Trigonal InPb3Al8 from first principles

This crystal was derived from GaAl2 (P-3m1; itself made from Al by substitution) by replacing Ga by In, then replacing 75% of the In by Pb in an ordered pattern.

Structure relaxed by PBE in the program VASP. Relaxed separately: the machine-learned potential MACE-MPA-0.

Computing times, on virtual CPUs of a shared server
Method | k-points | One run
PBE (VASP) | 7×7×5 | 4.4 min on 1 CPU
MACE-MPA-0 | n/a | under 1 s on 1 CPU
One run is the wall time to compute the 12-atom cell from scratch, at fixed geometry with those k-points, plus any analysis of its bands, orbitals and charges, which differs between methods.

A machine-learned potential finds that this structure, once disturbed, distorts and gains at least 77 meV per atom. The density of states is a broadened average over interpolated bands, and can be 20% or more from the value at the Fermi level itself. The k-mesh alone can make changes of about 3% in the density of states, so its trend here is hardly resolved.

Property | PBE | MACE-MPA-0
Formation energy (eV/atom) | 0.236 | 0.239
Volume per atom (Å³) | 22.34 | 22.25
Bulk modulus (GPa) | n/a | 44
Density of states within 0.4 eV of E_F (states/eV per atom) | 0.48 | n/a

It has no band gap in PBE, and the states at the Fermi level are mainly Al p, Pb p and Al s. Local-orbital LDA in the program CP2K disagrees on the volume per atom, giving 20.64 Å³.

At 0 K, MACE-MPA-0 finds it unstable, with imaginary vibration at the zone centre (down to 73i cm⁻¹). In PBE it is unstable against its elements.

The crystal is trigonal (P-3m1). Its primitive cell in POSCAR format:
InPb3Al8
1.0
0 3.2356 -5.6041
0 3.2356 5.6041
7.3934 0 0
Al Pb In
8 3 1
Direct
0.3391 0.1781 0.6449
0.3391 0.6609 0.6449
0.8333 0.1667 0.6307
0.8219 0.6609 0.6449
0.1781 0.3391 0.3551
0.1667 0.8333 0.3693
0.6609 0.3391 0.3551
0.6609 0.8219 0.3551
0 0 0
0 0.5 0
0.5 0 0
0.5 0.5 0